Relaxed structures: LaSc2Al2

Films of LaSc2Al2 with (100) faces were cut to different thicknesses. Each has the bulk's composition, and bare surfaces. Indices refer to the conventional cell of the ordered crystal (P4/mbm). The in-plane lattice was held at the bulk's, and all atoms relaxed.

LaSc2Al2 (P4/mbm), relaxed in PBEsol:
{"group": "P4/mbm", "cell": {"a": 8.503, "c": 3.081}, "sites": [["Al", "4h", 0.1718, 0.3282, 0.5], ["La", "2a", 0, 0, 0], ["Sc", "4g", 0.1245, 0.6245, 0]]}

The (100) surface of LaSc2Al2 (P4/mbm), 4.3 Å film, relaxed in r2SCAN:
5
Lattice="8.6062 0 0 0 3.0999 0 0 0 15.9216" pbc="T T F"
Sc 7.813 0 6.624
Al 1.626 1.55 6.905
La 4.303 0 7.961
Al 6.98 1.55 9.017
Sc 0.793 0 9.298

The (100) surface of LaSc2Al2 (P4/mbm), 4.3 Å film, relaxed in PBEsol:
5
Lattice="8.503 0 0 0 3.0809 0 0 0 15.9216" pbc="T T F"
Sc 7.683 0 6.654
Al 1.605 1.54 6.907
La 4.251 0 7.961
Al 6.898 1.54 9.015
Sc 0.82 0 9.268

The (100) surface of LaSc2Al2 (P4/mbm), 8.5 Å film, relaxed in r2SCAN:
10
Lattice="8.6062 0 0 0 3.0999 0 0 0 20.1731" pbc="T T F"
Al 1.538 1.55 6.578
Sc 7.685 0 6.764
La 4.162 0 7.966
Sc 1.055 0 9.089
Al 7.076 1.55 9.253
Al 2.773 1.55 10.92
Sc 5.358 0 11.084
La 8.465 0 12.207
Sc 3.382 0 13.409
Al 5.841 1.55 13.595

The (100) surface of LaSc2Al2 (P4/mbm), 8.5 Å film, relaxed in PBEsol:
10
Lattice="8.503 0 0 0 3.0809 0 0 0 20.1731" pbc="T T F"
Al 1.528 1.54 6.616
Sc 7.571 0 6.802
La 4.118 0 8.038
Sc 1.048 0 9.091
Al 6.992 1.54 9.259
Al 2.741 1.54 10.914
Sc 5.299 0 11.082
La 8.37 0 12.136
Sc 3.32 0 13.371
Al 5.779 1.54 13.557

The (100) surface of LaSc2Al2 (P4/mbm), 12.8 Å film, relaxed in r2SCAN:
15
Lattice="8.6062 0 0 0 3.0999 0 0 0 24.4246" pbc="T T F"
Al 1.48 1.55 6.54
Sc 7.63 0 6.718
La 4.092 0 7.905
Sc 0.955 0 9.054
Al 6.998 1.55 9.213
Al 2.81 1.55 10.741
Sc 5.396 0 11.152
La 0 0 12.212
Sc 3.21 0 13.272
Al 5.796 1.55 13.684
Al 1.609 1.55 15.211
Sc 7.652 0 15.371
La 4.515 0 16.52
Sc 0.976 0 17.707
Al 7.126 1.55 17.884

The (100) surface of LaSc2Al2 (P4/mbm), 12.8 Å film, relaxed in PBEsol:
15
Lattice="8.503 0 0 0 3.0809 0 0 0 24.4246" pbc="T T F"
Al 1.458 1.54 6.608
Sc 7.513 0 6.767
La 4.041 0 7.993
Sc 0.935 0 9.088
Al 6.902 1.54 9.227
Al 2.769 1.54 10.765
Sc 5.338 0 11.155
La 0 0 12.212
Sc 3.165 0 13.27
Al 5.734 1.54 13.659
Al 1.601 1.54 15.197
Sc 7.568 0 15.337
La 4.462 0 16.432
Sc 0.99 0 17.658
Al 7.045 1.54 17.817

The (100) surface of LaSc2Al2 (P4/mbm), 17.0 Å film, relaxed in r2SCAN:
20
Lattice="8.6062 0 0 0 3.0999 0 0 0 28.6762" pbc="T T F"
Al 1.509 1.55 6.527
Sc 7.669 0 6.676
La 4.115 0 7.867
Sc 0.966 0 9.057
Al 7.007 1.55 9.15
Al 2.861 1.55 10.69
Sc 5.462 0 11.123
La 0.03 0 12.224
Sc 3.282 0 13.221
Al 5.827 1.55 13.667
Al 1.524 1.55 15.009
Sc 7.585 0 15.455
La 4.333 0 16.452
Sc 1.159 0 17.554
Al 7.164 1.55 17.986
Al 2.704 1.55 19.526
Sc 5.269 0 19.619
La 8.418 0 20.809
Sc 3.365 0 22
Al 5.812 1.55 22.149

The (100) surface of LaSc2Al2 (P4/mbm), 17.0 Å film, relaxed in PBEsol:
20
Lattice="8.503 0 0 0 3.0809 0 0 0 28.6762" pbc="T T F"
Al 1.492 1.54 6.622
Sc 7.561 0 6.746
La 4.064 0 7.973
Sc 0.943 0 9.125
Al 6.911 1.54 9.184
Al 2.829 1.54 10.736
Sc 5.414 0 11.154
La 0.034 0 12.25
Sc 3.248 0 13.235
Al 5.767 1.54 13.672
Al 1.516 1.54 15.005
Sc 7.499 0 15.441
La 4.286 0 16.426
Sc 1.163 0 17.523
Al 7.08 1.54 17.94
Al 2.66 1.54 19.493
Sc 5.195 0 19.551
La 8.315 0 20.703
Sc 3.309 0 21.93
Al 5.743 1.54 22.054
